AgPt3Au4Al8 (P1)

AgPt3Au4Al8 was built from AuAl (P21/m) by making a 2 + 2 superlattice of Au and Ag (010) planes, then replacing 75% of the Ag by Pt in an ordered pattern.

We optimised the atoms and lattice with plane-wave r2SCAN in our DFT code. For comparison we relaxed it with the machine-learned potential PET-OMat-S.

Computing times, on virtual CPUs of a shared AMD EPYC server
Method | k-points | One run
r2SCAN (our DFT code) | 5×5×5 | 2.5 min on 2 CPUs
MS1 (VASP) | 5×5×5 | not given
HSE06 (our DFT code) | 5×5×5 | 2.4 min on 8 CPUs
PET-OMat-S | n/a | under 1 s on 1 CPU
One run is the wall time to compute the 16-atom cell from scratch, at fixed geometry with those k-points, plus any analysis of its bands, orbitals and charges, which differs between methods.

The cell's proportions changed by 25% as it relaxed. The density of states is a broadened average over interpolated bands, and can be 20% or more from the value at the Fermi level itself.

Triclinic, P1 (No. 1), with a = 5.929 Å, b = 6.392 Å, c = 7.006 Å, α = 90.1°, β = 90.1°, γ = 90.3°
Al (0.665, 0.422, 0.864), (0.695, 0.424, 0.386), (0.323, 0.556, 0.624), (0.335, 0.578, 0.125), (0.200, 0.070, 0.864), (0.166, 0.086, 0.385), (0.812, 0.944, 0.637), (0.811, 0.925, 0.116)
Pt (0.507, 0.799, 0.867), (0.489, 0.190, 0.613), (0.990, 0.310, 0.640)
Au (0.504, 0.811, 0.385), (0.491, 0.190, 0.136), (0.007, 0.698, 0.378), (0.995, 0.312, 0.109)
Ag (0.010, 0.684, 0.872)

Property | Method and value
Formation energy (eV/atom) | r2SCAN gives −0.615, PET-OMat-S gives −0.574
Volume per atom (Å³) | r2SCAN gives 16.60, PET-OMat-S gives 17.02
Bulk modulus (GPa) | PET-OMat-S gives 110
Density of states within 0.4 eV of E_F (states/eV per atom) | r2SCAN gives 0.19

It has no band gap in r2SCAN. It has none in HSE06 either. The force field EAM has no result, as it relaxes the crystal to another structure.

At 0 K, PET-OMat-S finds no imaginary vibration in a supercell of 64 atoms.